Relaxed structures: Ge2SeS

Superlattices of Ge2SeS and Sn2SeS were built with (001) interfaces. Each has n planes of Ge and then n of Sn, and n was varied. Indices refer to the conventional cell of the ordered crystal (Pmc21). Each stands free: its atoms and lattice relaxed, so the two kinds of layer share one in-plane lattice. The two pure crystals are given unstrained, in the same structure.

SnGeSeS (Pm), 2 + 2 superlattice, relaxed in rev-vdW-DF2 (VASP):
{"group": "Pm", "cell": {"a": 4.428, "b": 3.935, "c": 11.104, "beta": 90.17}, "sites": [["Ge", "1a", 0.607, 0, 0.6338], ["Ge", "1b", 0.1508, 0.5, 0.8766], ["S", "1a", 0.4993, 0, 0.8478], ["S", "1a", 0.9779, 0, 0.3506], ["Se", "1b", 0.4782, 0.5, 0.1394], ["Se", "1b", 0.994, 0.5, 0.6494], ["Sn", "1a", 0.9159, 0, 0.1133], ["Sn", "1b", 0.377, 0.5, 0.3891]]}

SnGeSeS (Pm), 4 + 4 superlattice, relaxed in rev-vdW-DF2 (VASP):
{"group": "Pm", "cell": {"a": 4.424, "b": 3.938, "c": 22.256, "beta": 90.07}, "sites": [["Ge", "1a", 0.1403, 0, 0.067], ["Ge", "1a", 0.3615, 0, 0.3071], ["Ge", "1b", 0.5989, 0.5, 0.188], ["Ge", "1b", 0.902, 0.5, 0.4281], ["S", "1b", 0.0104, 0.5, 0.3214], ["S", "1b", 0.4901, 0.5, 0.0813], ["S", "1b", 0.5301, 0.5, 0.5686], ["S", "1b", 0.9685, 0.5, 0.83], ["Se", "1a", 0.0292, 0, 0.6752], ["Se", "1a", 0.4707, 0, 0.9357], ["Se", "1a", 0.5142, 0, 0.4202], ["Se", "1a", 0.9874, 0, 0.18], ["Sn", "1a", 0.1306, 0, 0.5504], ["Sn", "1a", 0.366, 0, 0.8114], ["Sn", "1b", 0.5914, 0.5, 0.6869], ["Sn", "1b", 0.9087, 0.5, 0.9486]]}
